Relaxed structures from a DFT study of interstitial Pd in HfO2 (Pca21)

They can include metastable forms and reference structures, such as a clean host or a free molecule. Learned potentials proposed many of the starting structures, and made any amorphous part.

A periodic cell (Hf32O64Pd, charge -4), relaxed in r2SCAN:
97
Lattice="10.4923 0 0 5.2462 -10.0601 0 5.2462 0 -10.1175" pbc="T T T"
Hf 10.618 -3.882 -10.095
Hf 8.047 -1.163 -10.085
Hf 13.281 -1.143 -10.101
Hf 18.397 -6.396 -9.967
O 14.551 -9.882 -8.96
O 19.826 -9.926 -8.951
O 16.719 -7.45 -8.906
O 11.885 -5.223 -8.894
O 17.188 -5.026 -8.904
O 14.468 -4.745 -8.948
O 11.912 -0.121 -8.862
O 9.278 -4.878 -8.841
O 6.667 -0.195 -8.828
O 13.815 -7.146 -8.502
O 8.619 -2.227 -8.387
O 11.125 -7.877 -8.291
O 11.204 -2.852 -8.304
O 5.93 -2.806 -8.311
O 13.783 -2.157 -8.301
O 8.523 -7.185 -8.108
Hf 15.578 -6.08 -7.736
Hf 10.305 -6.189 -7.579
Hf 12.91 -3.865 -7.6
Hf 7.731 -3.819 -7.614
Hf 5.029 -1.132 -7.6
Hf 12.805 -8.809 -7.511
Hf 10.332 -1.081 -7.512
Hf 17.897 -8.825 -7.418
Pd 15.196 -8.347 -6.865
O 8.734 -0.192 -6.538
O 9.017 -9.869 -6.352
O 6.504 -5.282 -6.371
O 11.724 -5.232 -6.389
O 14.409 -4.874 -6.366
O 9.099 -4.8 -6.334
O 6.291 -0.154 -6.311
O 11.814 -0.455 -6.209
O 7.125 -2.898 -5.808
O 4.536 -2.208 -5.755
O 12.317 -7.918 -5.671
O 9.816 -7.118 -5.714
O 12.472 -2.964 -5.736
O 9.792 -2.238 -5.719
O 7.341 -7.965 -5.475
Hf 10.554 -8.883 -5.066
Hf 13.517 -6.347 -5.058
Hf 5.401 -3.947 -5.062
Hf 10.72 -3.907 -5.076
Hf 8.056 -6.137 -5.047
Hf 7.984 -1.26 -5.049
Hf 13.298 -1.204 -5.048
Hf 16.063 -8.678 -4.688
O 15.497 -6.712 -4.563
O 14.527 -9.889 -3.879
O 9.259 -9.897 -3.793
O 11.901 -5.275 -3.824
O 6.729 -5.114 -3.79
O 9.299 -4.835 -3.818
O 14.445 -4.691 -3.751
O 6.61 -0.246 -3.828
O 11.946 -0.166 -3.688
O 5.959 -2.846 -3.274
O 11.101 -7.973 -3.236
O 8.51 -7.154 -3.207
O 11.191 -2.873 -3.243
O 3.294 -2.167 -3.186
O 8.577 -2.167 -3.217
O 13.674 -7.199 -3.11
O 5.909 -8.022 -2.704
Hf 12.902 -8.951 -2.599
Hf 10.344 -6.214 -2.584
Hf 4.971 -6.197 -2.512
Hf 12.926 -3.909 -2.521
Hf 7.699 -3.83 -2.499
Hf 5.043 -1.22 -2.547
Hf 10.341 -1.164 -2.547
Hf 7.768 -8.867 -2.41
O 9.099 -9.922 -1.284
O 14.323 -9.887 -1.337
O 6.414 -5.219 -1.293
O 11.646 -5.244 -1.267
O 9.092 -4.831 -1.319
O 6.452 -0.252 -1.284
O 3.772 -4.888 -1.239
O 1.226 -0.248 -1.217
O 12.432 -7.978 -0.889
O 9.738 -7.253 -0.864
O 1.905 -2.853 -0.73
O 7.159 -2.871 -0.693
O 4.538 -2.212 -0.748
O 9.765 -2.158 -0.747
O 7.226 -7.958 -0.571
O 4.48 -7.195 -0.567
Hf 10.677 -8.885 -0.068
Hf 8.033 -6.188 -0.065
Hf 5.414 -8.899 -0.034
Hf 10.68 -3.809 -0.037

A periodic cell (Hf64O128Pd, charge +2), relaxed in r2SCAN:
193
Lattice="0 10.0601 10.1175 0 10.0601 -10.1175 -10.4923 10.0601 0" pbc="T T T"
O -3.826 14.913 -8.85
O -1.23 10.24 -8.825
O -6.448 15.282 -8.846
O -9.108 19.858 -8.748
O -1.929 12.916 -8.306
O -7.145 17.908 -8.264
Hf -0.205 8.851 -7.557
Hf -2.811 11.238 -7.559
Hf -5.418 13.916 -7.574
Hf -8.052 16.223 -7.559
O -1.454 10.235 -6.291
O -4.037 14.909 -6.318
O -6.661 15.275 -6.311
O -9.373 19.948 -6.228
O -0.73 7.865 -5.765
O -3.345 12.231 -5.76
O -5.954 12.916 -5.768
O -0.731 12.916 -5.781
O -8.587 17.269 -5.77
O -3.345 17.283 -5.789
O -5.955 17.946 -5.748
O -8.649 22.321 -5.687
Hf -2.476 8.866 -5.04
Hf -5.082 11.233 -5.038
Hf -7.689 13.911 -5.036
Hf -2.458 13.917 -5.049
Hf -10.327 16.256 -5.048
Hf -5.075 16.253 -5.039
Hf -7.712 18.936 -5.017
Hf -10.406 21.315 -4.965
O -1.205 5.221 -3.782
O -3.848 9.859 -3.785
O -6.472 10.248 -3.759
O -1.237 10.229 -3.76
O -9.083 14.903 -3.785
O -3.834 14.904 -3.793
O -6.462 15.284 -3.79
O -1.222 15.279 -3.784
O -9.087 19.94 -3.758
O -3.837 19.939 -3.783
O -6.458 20.315 -3.807
O -9.086 24.961 -3.788
O -1.895 12.896 -3.268
O -9.782 17.275 -3.252
O -7.163 22.982 -3.252
O -1.915 7.884 -3.23
O -4.521 12.23 -3.234
O -7.146 12.914 -3.236
O -4.537 17.269 -3.242
O -7.159 17.967 -3.238
O -1.92 17.959 -3.229
O -9.805 22.285 -3.191
Hf -8.101 11.229 -2.639
Hf -2.771 11.213 -2.554
Hf -8.049 16.297 -2.551
Hf -0.18 3.868 -2.52
Hf -2.789 6.208 -2.513
Hf -5.427 8.853 -2.505
Hf -0.16 8.887 -2.501
Hf -5.387 13.919 -2.53
Hf -0.167 13.924 -2.507
Hf -2.799 16.267 -2.529
Hf -5.408 18.962 -2.518
Hf -8.038 21.299 -2.508
O -1.407 5.219 -1.256
O -4.038 9.884 -1.253
O -6.857 10.207 -1.263
O -9.271 14.945 -1.265
O -4 14.929 -1.268
O -1.391 15.311 -1.259
O -6.625 15.366 -1.283
O -4.045 19.944 -1.256
O -6.657 20.316 -1.266
O -9.273 24.964 -1.262
O -1.406 10.253 -1.245
O -9.279 19.935 -1.241
O -3.198 12.281 -0.759
O -8.607 12.419 -0.803
O -0.699 2.853 -0.717
O -3.332 7.217 -0.721
O -5.98 7.861 -0.73
O -0.688 7.889 -0.713
O -5.82 13.024 -0.696
O -0.663 12.96 -0.687
O -8.562 17.267 -0.709
O -3.32 17.272 -0.714
O -5.931 17.973 -0.7
O -0.703 17.964 -0.687
O -8.552 22.291 -0.7
O -3.334 22.306 -0.717
O -5.947 22.984 -0.714
O -8.603 27.308 -0.74
Hf -2.457 3.858 0.012
Hf -5.065 6.19 0.006
Hf -2.409 8.87 0.026
Hf -10.421 11.22 0.044
Hf -2.404 13.982 0.015
Hf -7.689 14.145 -0.041
Hf -10.325 16.285 0.02
Hf -5.038 16.302 0.003
Hf -7.687 18.956 0.012
Hf -2.471 18.952 0.021
Hf -10.301 21.309 0.025
Hf -5.075 21.301 0.015
Hf -7.691 23.979 0.012
Hf -10.33 26.317 0.008
Hf -7.732 8.722 0.1
Hf -4.752 11.324 0.055
Pd -7.298 11.423 0.27
O -6.173 10.092 1.162
O -1.201 5.217 1.272
O -3.654 9.951 1.292
O -1.127 10.243 1.296
O -9.063 14.924 1.271
O -3.822 14.915 1.275
O -6.45 15.262 1.271
O -1.205 15.292 1.276
O -9.042 19.938 1.28
O -3.835 19.936 1.28
O -6.445 20.315 1.275
O -9.082 24.956 1.268
O -7.245 12.816 1.748
O -4.513 7.228 1.789
O -1.886 7.871 1.811
O -9.842 12.222 1.84
O -4.478 12.273 1.847
O -1.894 12.928 1.802
O -9.776 17.265 1.818
O -4.535 17.264 1.82
O -7.157 17.944 1.821
O -1.923 17.941 1.826
O -9.768 22.297 1.839
O -4.541 22.298 1.821
O -7.159 22.985 1.824
O -9.777 27.313 1.813
Hf -2.788 6.205 2.54
Hf -0.144 8.883 2.549
Hf -0.163 13.913 2.541
Hf -5.418 18.954 2.536
Hf -8.028 21.297 2.549
Hf -0.198 3.869 2.553
Hf -5.368 8.842 2.606
Hf -2.705 11.263 2.604
Hf -5.389 13.941 2.552
Hf -8.049 16.296 2.567
Hf -2.793 16.267 2.554
Hf -8.232 11.223 2.76
O -1.421 5.22 3.802
O -4.041 9.895 3.811
O -6.713 10.218 3.757
O -1.402 10.23 3.83
O -9.289 14.9 3.802
O -4.053 14.891 3.797
O -6.657 15.269 3.787
O -1.419 15.269 3.805
O -9.277 19.929 3.803
O -4.056 19.93 3.808
O -6.658 20.304 3.813
O -9.283 24.954 3.807
O -6.003 12.886 4.283
O -0.727 12.894 4.324
O -5.962 17.936 4.34
O -0.711 7.88 4.358
O -3.334 12.244 4.379
O -3.343 17.249 4.35
O -8.583 17.258 4.355
O -8.572 22.279 4.38
Hf -2.449 8.876 5.095
Hf -5.08 11.243 5.075
Hf -7.693 13.949 5.089
Hf -2.448 13.924 5.089
Hf -10.336 16.265 5.083
Hf -5.078 16.27 5.072
Hf -7.689 18.935 5.062
Hf -10.337 21.283 5.054
O -3.836 14.919 6.328
O -6.461 15.275 6.319
O -9.1 19.907 6.315
O -1.212 10.26 6.353
O -9.802 22.306 6.848
O -4.546 12.244 6.864
O -1.916 12.933 6.886
O -9.795 17.264 6.888
O -4.546 17.276 6.874
O -7.161 17.936 6.864
Hf -0.183 8.888 7.624
Hf -2.804 11.244 7.599
Hf -5.418 13.916 7.608
Hf -8.047 16.25 7.582
O -1.46 10.254 8.884
O -4.034 14.908 8.857
O -6.66 15.281 8.851
O -9.367 20.032 8.875

A periodic cell (Hf64O128Pd, charge +4), relaxed in r2SCAN:
193
Lattice="0 10.0601 10.1175 0 10.0601 -10.1175 -10.4923 10.0601 0" pbc="T T T"
O -1.054 10.131 -8.806
O -3.821 14.893 -8.848
O -6.44 15.281 -8.845
O -1.899 12.851 -8.366
O -7.079 17.901 -8.27
Hf -5.419 13.901 -7.577
Hf -8.027 16.224 -7.562
Hf -2.811 11.247 -7.532
Hf -0.264 8.759 -7.446
O -9.365 20.006 -6.397
O -1.491 10.193 -6.271
O -4.045 14.904 -6.317
O -6.675 15.275 -6.312
O -3.369 12.228 -5.77
O -5.967 12.913 -5.768
O -0.773 12.882 -5.809
O -8.647 17.303 -5.842
O -3.362 17.287 -5.816
O -5.964 17.925 -5.769
O -0.769 7.828 -5.725
O -8.698 22.344 -5.565
Hf -7.714 18.917 -5.054
Hf -2.531 8.849 -5.011
Hf -5.105 11.226 -5.044
Hf -7.702 13.891 -5.046
Hf -2.469 13.911 -5.048
Hf -10.322 16.218 -5.024
Hf -5.078 16.248 -5.05
Hf -10.445 21.289 -4.989
O -1.211 5.207 -3.784
O -3.875 9.855 -3.774
O -6.489 10.237 -3.762
O -1.262 10.212 -3.768
O -9.075 14.905 -3.787
O -3.86 14.878 -3.784
O -6.456 15.262 -3.802
O -1.238 15.26 -3.787
O -9.119 19.911 -3.841
O -3.857 19.925 -3.784
O -6.482 20.301 -3.837
O -9.104 24.942 -3.782
O -1.9 12.879 -3.291
O -9.777 17.257 -3.252
O -4.543 17.253 -3.253
O -7.165 17.942 -3.284
O -7.16 22.97 -3.263
O -1.926 7.873 -3.221
O -4.534 12.219 -3.235
O -7.15 12.898 -3.239
O -1.936 17.933 -3.245
O -9.842 22.238 -3.176
Hf -8.134 11.202 -2.676
Hf -2.767 11.207 -2.563
Hf -5.396 13.919 -2.587
Hf -0.191 3.86 -2.529
Hf -2.794 6.196 -2.506
Hf -5.42 8.844 -2.522
Hf -0.164 8.882 -2.525
Hf -0.175 13.894 -2.506
Hf -8.044 16.294 -2.542
Hf -2.808 16.26 -2.529
Hf -5.416 18.956 -2.533
Hf -8.052 21.281 -2.541
O -1.412 5.212 -1.26
O -6.925 10.156 -1.28
O -1.395 10.252 -1.251
O -9.292 14.926 -1.263
O -6.619 15.261 -1.298
O -1.404 15.299 -1.268
O -9.262 19.906 -1.282
O -6.655 20.303 -1.288
O -9.283 24.95 -1.263
O -4.009 9.846 -1.244
O -4.057 14.863 -1.249
O -4.056 19.915 -1.25
O -1.494 20.318 -1.202
O -3.196 12.309 -0.802
O -8.58 12.404 -0.78
O -8.612 27.297 -0.813
O -0.686 2.854 -0.739
O -3.318 7.198 -0.72
O -5.963 7.838 -0.748
O -0.665 7.881 -0.733
O -0.665 12.95 -0.689
O -8.544 17.226 -0.704
O -3.321 17.242 -0.717
O -5.95 17.929 -0.743
O -0.723 17.937 -0.733
O -8.546 22.281 -0.732
O -3.344 22.311 -0.744
O -5.949 22.976 -0.707
O -5.961 12.743 -0.602
Hf -2.458 3.848 0.001
Hf -5.045 6.16 0.006
Hf -2.364 8.838 0.02
Hf -2.386 13.983 0.012
Hf -7.753 14.185 -0.02
Hf -10.337 16.283 0.025
Hf -5.042 16.293 0.001
Hf -7.681 18.948 -0.003
Hf -2.451 18.926 0.024
Hf -10.287 21.291 0
Hf -5.062 21.293 0.011
Hf -7.699 23.961 0.01
Hf -10.328 26.318 -0.027
Hf -7.669 8.607 0.097
Hf -10.416 11.253 0.051
Hf -4.599 11.257 0.12
Pd -7.235 11.416 0.209
O -6.048 10.089 1.08
O -8.59 10.24 1.108
O -1.205 5.195 1.269
O -3.556 9.948 1.333
O -1.077 10.239 1.302
O -9.072 14.942 1.289
O -3.815 14.904 1.277
O -6.45 15.245 1.26
O -1.177 15.311 1.28
O -9.016 19.94 1.258
O -3.765 19.95 1.289
O -6.414 20.291 1.26
O -9.077 25.019 1.27
O -7.224 12.818 1.648
O -9.647 27.532 1.645
O -4.485 7.228 1.765
O -1.856 7.838 1.787
O -1.881 12.936 1.781
O -9.763 17.266 1.811
O -4.53 17.261 1.802
O -7.145 17.935 1.81
O -1.92 17.893 1.836
O -9.746 22.318 1.799
O -4.536 22.291 1.823
O -7.158 22.983 1.819
O -9.799 12.258 1.881
O -4.436 12.281 1.872
Hf -2.781 6.194 2.534
Hf -0.137 8.873 2.544
Hf -0.157 13.905 2.529
Hf -5.374 13.952 2.541
Hf -5.41 18.943 2.537
Hf -8.027 21.292 2.532
Hf -0.207 3.864 2.557
Hf -5.327 8.829 2.614
Hf -2.801 16.237 2.556
Hf -8.045 16.31 2.577
Hf -2.653 11.294 2.656
Hf -8.118 11.408 2.899
O -6.704 10.175 3.717
O -1.431 5.203 3.805
O -4.039 9.905 3.824
O -1.399 10.202 3.848
O -9.288 14.882 3.809
O -4.061 14.867 3.808
O -6.643 15.256 3.787
O -1.418 15.255 3.811
O -9.277 19.926 3.787
O -4.076 19.919 3.823
O -6.666 20.301 3.806
O -9.287 24.958 3.801
O -6.135 12.783 4.149
O -0.722 7.86 4.347
O -0.767 12.847 4.271
O -3.358 17.232 4.339
O -5.97 17.924 4.326
O -3.369 12.257 4.391
O -8.587 17.244 4.355
O -8.592 22.275 4.36
Hf -7.693 18.925 5.049
Hf -10.345 21.266 5.045
Hf -2.456 8.854 5.098
Hf -5.088 11.235 5.074
Hf -2.454 13.921 5.1
Hf -7.698 13.984 5.114
Hf -10.353 16.259 5.084
Hf -5.083 16.264 5.071
O -3.839 14.914 6.329
O -6.461 15.261 6.318
O -9.113 19.889 6.286
O -1.224 10.252 6.362
O -4.559 12.237 6.841
O -9.8 22.316 6.822
O -1.918 12.916 6.877
O -9.799 17.256 6.869
O -4.54 17.278 6.856
O -7.15 17.924 6.85
Hf -0.195 8.881 7.617
Hf -2.811 11.223 7.601
Hf -5.422 13.897 7.622
Hf -8.051 16.237 7.563
O -9.442 20.085 8.823
O -4.034 14.894 8.856
O -6.67 15.266 8.85

A periodic cell (Hf64O128Pd), relaxed in r2SCAN:
193
Lattice="0 10.0601 10.1175 0 10.0601 -10.1175 -10.4923 10.0601 0" pbc="T T T"
O -3.833 14.904 -8.856
O -6.447 15.273 -8.867
O -1.212 10.258 -8.841
O -9.098 19.875 -8.759
O -1.937 12.936 -8.289
O -7.162 17.908 -8.28
Hf -0.195 8.868 -7.572
Hf -2.799 11.234 -7.578
Hf -5.414 13.918 -7.595
Hf -8.044 16.249 -7.586
O -1.456 10.237 -6.297
O -4.033 14.908 -6.33
O -6.656 15.277 -6.345
O -9.392 19.918 -6.2
O -0.734 7.865 -5.773
O -3.329 12.238 -5.778
O -5.946 12.92 -5.789
O -0.71 12.927 -5.768
O -8.577 17.26 -5.759
O -3.331 17.278 -5.792
O -5.963 17.945 -5.743
O -8.642 22.24 -5.473
Hf -5.076 11.234 -5.066
Hf -7.695 13.916 -5.076
Hf -2.452 13.92 -5.059
Hf -10.333 16.25 -5.071
Hf -5.067 16.264 -5.059
Hf -2.475 8.863 -5.048
Hf -7.706 18.935 -5.013
Hf -10.423 21.313 -4.93
O -1.2 5.204 -3.795
O -3.846 9.871 -3.802
O -1.253 10.216 -3.753
O -6.461 10.255 -3.815
O -9.079 14.903 -3.819
O -3.824 14.915 -3.806
O -6.464 15.294 -3.837
O -1.21 15.283 -3.795
O -3.816 19.93 -3.784
O -6.45 20.316 -3.784
O -9.072 24.947 -3.809
O -9.094 19.921 -3.739
O -4.522 12.236 -3.265
O -7.151 12.928 -3.284
O -1.906 12.904 -3.269
O -9.793 17.282 -3.271
O -1.915 7.873 -3.237
O -4.534 17.271 -3.247
O -7.154 17.98 -3.234
O -1.902 17.96 -3.231
O -7.195 23.002 -3.189
O -9.856 22.246 -3.108
Hf -8.037 11.242 -2.569
Hf -5.397 13.925 -2.568
Hf -8.062 16.315 -2.605
Hf -0.18 3.828 -2.535
Hf -2.8 6.197 -2.519
Hf -5.438 8.883 -2.533
Hf -0.166 8.892 -2.506
Hf -2.792 11.224 -2.536
Hf -0.168 13.933 -2.506
Hf -2.786 16.272 -2.527
Hf -5.398 18.959 -2.508
Hf -8.045 21.302 -2.506
O -6.616 15.4 -1.359
O -1.421 5.214 -1.263
O -4.008 9.841 -1.279
O -6.653 10.252 -1.302
O -1.403 10.26 -1.251
O -4.016 14.915 -1.28
O -9.32 14.995 -1.337
O -1.401 15.294 -1.267
O -4.016 19.929 -1.257
O -6.652 20.312 -1.263
O -9.272 24.97 -1.269
O -9.274 19.918 -1.234
O -8.669 12.4 -0.902
O -5.962 7.861 -0.757
O -5.902 12.982 -0.805
O -0.709 2.858 -0.7
O -3.315 7.194 -0.708
O -0.695 7.899 -0.718
O -3.285 12.24 -0.738
O -0.689 12.946 -0.686
O -8.559 17.256 -0.72
O -3.317 17.267 -0.712
O -5.923 17.971 -0.695
O -0.691 17.958 -0.705
O -8.554 22.28 -0.68
O -3.31 22.279 -0.692
O -5.934 22.98 -0.708
O -8.568 27.333 -0.709
Hf -7.766 14.195 -0.195
Hf -2.461 3.856 0.005
Hf -5.076 6.199 -0.015
Hf -2.433 8.886 0.01
Hf -10.307 11.241 0.043
Hf -4.957 11.225 -0.018
Hf -2.438 13.939 0.003
Hf -10.349 16.296 0.005
Hf -5.045 16.271 0.004
Hf -7.686 18.945 0.007
Hf -2.44 18.956 0.01
Hf -10.31 21.301 0.008
Hf -5.068 21.296 0.008
Hf -7.681 23.974 0
Hf -10.303 26.333 0.009
Hf -7.671 8.889 0.05
Pd -7.288 11.963 0.729
O -6.252 10.032 1.174
O -9.085 14.903 1.216
O -6.478 15.187 1.219
O -1.216 5.23 1.262
O -3.727 9.915 1.264
O -1.16 10.24 1.277
O -3.824 14.913 1.26
O -1.206 15.281 1.261
O -9.055 19.924 1.279
O -3.827 19.926 1.269
O -6.444 20.298 1.264
O -9.073 24.954 1.254
O -4.523 7.207 1.793
O -1.895 7.877 1.808
O -4.555 12.241 1.833
O -1.922 12.923 1.808
O -4.545 17.248 1.816
O -9.778 17.253 1.81
O -7.153 17.917 1.811
O -1.923 17.949 1.81
O -9.786 22.288 1.823
O -4.544 22.286 1.815
O -7.158 22.978 1.811
O -9.805 27.297 1.839
O -9.846 12.232 1.88
Hf -0.198 3.879 2.536
Hf -2.793 6.204 2.524
Hf -0.152 8.881 2.539
Hf -0.169 13.912 2.524
Hf -8.034 16.245 2.533
Hf -2.791 16.258 2.53
Hf -5.416 18.943 2.534
Hf -8.034 21.295 2.529
Hf -5.384 8.845 2.572
Hf -2.764 11.243 2.557
O -7.234 13.005 2.619
Hf -5.405 13.913 2.611
Hf -8.235 11.239 2.868
O -1.411 5.224 3.793
O -4.032 9.877 3.803
O -6.686 10.24 3.804
O -1.405 10.235 3.8
O -9.268 14.893 3.776
O -4.009 14.901 3.799
O -1.411 15.274 3.79
O -6.602 15.362 3.799
O -9.277 19.924 3.8
O -4.051 19.936 3.79
O -6.663 20.307 3.782
O -9.288 24.956 3.783
O -0.708 12.911 4.326
O -8.572 17.256 4.329
O -3.34 17.259 4.329
O -8.569 22.286 4.332
O -0.699 7.878 4.35
O -3.3 12.22 4.364
O -5.939 17.972 4.357
O -5.806 13.021 4.612
Hf -7.647 13.922 5.035
Hf -10.318 21.291 5.047
Hf -2.434 8.882 5.073
Hf -5.045 11.235 5.112
Hf -2.446 13.92 5.065
Hf -10.306 16.257 5.069
Hf -5.073 16.272 5.07
Hf -7.692 18.942 5.053
O -1.193 10.248 6.333
O -3.832 14.899 6.322
O -6.471 15.291 6.322
O -9.076 19.923 6.332
O -9.789 22.299 6.811
O -4.527 12.196 6.941
O -1.917 12.917 6.88
O -9.782 17.259 6.875
O -4.537 17.263 6.873
O -7.166 17.945 6.853
Hf -0.149 8.893 7.612
Hf -2.776 11.229 7.613
Hf -5.43 13.903 7.574
Hf -8.034 16.26 7.591
O -4.045 14.893 8.846
O -6.654 15.271 8.843
O -1.387 10.257 8.871
O -9.26 19.981 8.892

A periodic cell (Hf64O128Pd, charge -2), relaxed in r2SCAN:
193
Lattice="0 10.0601 10.1175 0 10.0601 -10.1175 -10.4923 10.0601 0" pbc="T T T"
O -1.207 10.207 -8.872
O -6.489 15.361 -8.933
O -9.083 19.92 -8.842
O -7.188 17.954 -8.291
O -1.91 12.908 -8.143
Hf -5.288 14.137 -7.761
Hf -0.191 8.899 -7.58
Hf -8.053 16.247 -7.58
Hf -2.954 11.282 -7.424
O -6.615 15.161 -6.354
O -1.408 10.273 -6.327
O -3.978 14.865 -6.349
O -9.291 19.917 -6.319
O -0.7 7.886 -5.773
O -8.568 17.237 -5.772
O -3.348 17.245 -5.767
O -5.966 17.903 -5.762
O -8.571 22.279 -5.774
O -0.643 12.974 -5.692
O -3.154 12.165 -5.481
Hf -10.325 16.243 -5.059
Hf -7.707 18.935 -5.053
Hf -10.325 21.288 -5.053
Hf -2.438 8.874 -5.033
Hf -2.393 13.958 -4.999
Hf -5.081 16.211 -5.04
Hf -7.658 13.916 -4.928
Hf -4.931 11.378 -4.739
O -5.733 13.269 -4.629
O -1.213 5.208 -3.777
O -1.183 10.235 -3.768
O -6.467 10.281 -3.819
O -9.116 14.891 -3.788
O -3.808 14.94 -3.786
O -1.187 15.287 -3.77
O -6.557 15.461 -3.756
O -9.079 19.938 -3.8
O -3.858 19.902 -3.821
O -6.462 20.311 -3.829
O -9.071 24.969 -3.795
O -3.777 9.879 -3.691
O -9.793 17.26 -3.264
O -7.184 22.974 -3.286
O -1.907 7.865 -3.208
O -1.919 12.959 -3.151
O -4.547 17.261 -3.248
O -1.924 17.937 -3.245
O -7.215 18.004 -3.211
O -9.8 22.289 -3.235
O -7.379 13.044 -2.908
O -4.496 12.151 -2.808
Hf -5.486 13.912 -2.566
Hf -5.442 18.936 -2.552
Hf -0.221 3.849 -2.477
Hf -2.786 6.174 -2.501
Hf -5.402 8.906 -2.524
Hf -0.161 8.86 -2.512
Hf -8.091 11.234 -2.464
Hf -0.16 13.915 -2.506
Hf -8.067 16.279 -2.504
Hf -2.807 16.271 -2.488
Hf -8.042 21.295 -2.542
Hf -2.714 11.24 -2.419
O -6.656 10.261 -1.271
O -9.318 14.894 -1.254
O -4.046 14.889 -1.264
O -6.664 15.287 -1.254
O -9.277 19.926 -1.268
O -4.038 19.899 -1.278
O -6.664 20.297 -1.318
O -9.288 24.982 -1.267
O -1.469 5.165 -1.232
O -4.01 9.842 -1.213
O -1.369 10.224 -1.225
O -1.406 15.287 -1.248
O -3.317 22.281 -0.957
O -5.959 17.93 -0.756
O -6.02 22.942 -0.836
O -3.328 7.219 -0.726
O -5.954 7.928 -0.714
O -0.716 7.862 -0.706
O -0.696 12.923 -0.694
O -8.603 17.254 -0.7
O -3.333 17.262 -0.691
O -0.724 17.95 -0.711
O -8.605 22.295 -0.741
O -8.578 27.332 -0.714
O -0.751 2.834 -0.644
O -8.602 12.184 -0.618
O -5.93 12.947 -0.62
O -3.231 12.162 -0.533
Hf -5.053 21.306 -0.091
Hf -5.062 6.263 -0.045
Hf -7.702 8.898 0.015
Hf -2.459 8.892 0.017
Hf -10.35 11.208 0.032
Hf -5.059 11.246 0.007
Hf -7.688 13.899 -0.016
Hf -2.455 13.931 0.027
Hf -10.353 16.233 0.028
Hf -5.087 16.261 0.006
Hf -7.678 18.936 -0.01
Hf -2.468 18.976 0.029
Hf -10.317 21.285 0
Hf -7.707 23.974 -0.034
Hf -10.324 26.338 0.012
Hf -2.566 3.697 0.123
O -3.757 5.044 1.225
O -6.451 20.296 1.168
O -4.242 22.743 1.203
O -1.192 5.183 1.305
O -3.838 9.86 1.288
O -6.457 10.251 1.255
O -1.216 10.265 1.276
O -9.07 14.891 1.262
O -3.842 14.909 1.271
O -6.456 15.263 1.261
O -1.221 15.298 1.27
O -9.098 19.907 1.262
O -3.855 20.034 1.289
O -9.095 24.967 1.253
O -7.139 17.892 1.741
O -7.202 23.01 1.718
O -4.552 7.227 1.828
O -1.921 7.905 1.811
O -9.811 12.207 1.847
O -7.195 12.925 1.834
O -9.807 17.251 1.832
O -4.54 17.277 1.826
O -1.935 17.95 1.824
O -9.825 22.302 1.81
O -9.794 27.32 1.823
O -4.57 12.214 1.856
O -1.935 12.955 1.86
Hf -5.435 8.884 2.537
Hf -0.183 8.897 2.54
Hf -8.053 11.23 2.533
Hf -2.806 11.242 2.526
Hf -5.434 13.913 2.528
Hf -0.177 13.945 2.531
Hf -8.034 16.26 2.505
Hf -8.142 21.294 2.536
Hf -0.152 3.841 2.561
Hf -2.741 6.248 2.558
Hf -2.815 16.275 2.551
Hf -5.431 18.968 2.586
Pd -5.673 21.867 3.072
O -6.96 19.965 3.62
O -1.379 5.249 3.821
O -4.067 9.862 3.793
O -6.683 10.227 3.783
O -1.484 10.235 3.798
O -9.266 14.901 3.8
O -4.042 14.877 3.792
O -6.665 15.275 3.779
O -1.408 15.276 3.795
O -9.43 20.008 3.808
O -9.283 24.973 3.783
O -3.955 19.753 3.897
O -0.727 7.873 4.335
O -3.324 12.224 4.345
O -5.965 12.914 4.326
O -0.683 12.924 4.329
O -8.598 17.269 4.314
O -3.284 17.192 4.397
O -5.946 17.897 4.388
O -8.497 22.293 4.413
Hf -5.094 11.231 5.034
Hf -7.701 13.916 5.045
Hf -2.474 8.868 5.051
Hf -2.451 13.913 5.051
Hf -10.315 16.258 5.057
Hf -5.057 16.253 5.074
Hf -7.743 18.898 5.112
Hf -10.358 21.318 5.104
O -1.218 10.212 6.301
O -3.817 14.882 6.334
O -6.455 15.272 6.305
O -9.101 19.931 6.34
O -4.557 12.219 6.804
O -1.901 12.881 6.805
O -9.773 17.278 6.854
O -4.544 17.258 6.902
O -7.146 17.951 6.913
O -9.852 22.259 6.937
Hf -2.795 11.203 7.506
Hf -0.188 8.875 7.596
Hf -5.42 13.903 7.564
Hf -8.038 16.262 7.595
O -1.428 10.236 8.826
O -6.665 15.287 8.818
O -4.09 14.893 8.863
O -9.297 19.911 8.867
